Computed properties of Sc7In (Fm-3m)

Sc7In was modelled from Mg7In (Fm-3m) by replacing Mg by Sc.

How was it computed?
r2SCAN: meta-GGA DFT (VASP), gave the structure
HSE06: hybrid DFT (VASP), relaxed for itself

Computing times, on virtual CPUs of a shared AMD EPYC server
Method | k-points | One run
r2SCAN (VASP) | 7×7×7 | 4.8 min on 1 CPU
rSCAN (VASP) | 7×7×7 | 3.6 min on 4 CPUs
sX-LDA (VASP) | 6×6×6 | 47 min on 16 CPUs
HSE06 (VASP) | 6×6×6 | 22 min on 16 CPUs
One run is the wall time to compute the 8-atom cell from scratch, at fixed geometry with those k-points, plus any analysis of its bands, orbitals and charges, which differs between methods. sX-LDA (VASP) takes its exact exchange from every second k-point along each axis. HSE06 (VASP) takes its exact exchange from every second k-point along each axis.

The thermal expansion is from quasi-harmonic theory to first order, for the perfect crystal. Against 74 measured crystals, r2SCAN's mean coefficient was typically 10% off, and one time in ten 30% or more. PBEsol's was no worse, at 9% and 21%. The phonons were computed in supercells, with k-meshes of their own and a smearing of 0.3 eV. The heat capacity is that of harmonic phonons and any free electrons at the static lattice, with the work of expansion. Against 65 measured crystals, the heat capacity in r2SCAN or PBEsol was typically 1.5% off, and one time in ten 5% or more. HSE06 tends to make a metal's bands too wide and its moments too large, so a GGA is often nearer to measurement.

Where are the atoms?
The crystal is cubic (Fm-3m). Its primitive cell in JSON:
{"lattice_angstrom": [[0.0, 4.5974, 4.5974], [4.5974, 0.0, 4.5974], [4.5974, 4.5974, 0.0]], "species": ["Sc", "Sc", "Sc", "Sc", "Sc", "Sc", "Sc", "In"], "fractional": [[0.0, 0.0, 0.0], [0.5, 0.0, 0.0], [0.5, 0.0, 0.5], [0.0, 0.5, 0.5], [0.0, 0.5, 0.0], [0.5, 0.5, 0.0], [0.0, 0.0, 0.5], [0.5, 0.5, 0.5]]}

What does the calculation predict?
Property | r2SCAN | HSE06
Formation energy (eV/atom) | −0.125 | −0.122
Volume per atom (Å³) | 24.29 | 24.48
Mean linear thermal expansion coefficient at 300 K (10⁻⁶/K) | 10.0 | n/a
Heat capacity at constant pressure at 300 K (J/(K·mol of atoms)) | 25.0 | n/a

It has no band gap in r2SCAN, and the states at the Fermi level are mainly Sc d. It has none in sX-LDA or HSE06 either. LDA in the program Quantum ESPRESSO disagrees on the volume per atom, giving 22.04 Å³.

What is known of its stability?
At 0 K, r2SCAN finds no imaginary vibration at the zone centre, though the machine-learned potential PET-OMAD-S finds it unstable, with imaginary vibration at the zone centre (down to 31i cm⁻¹).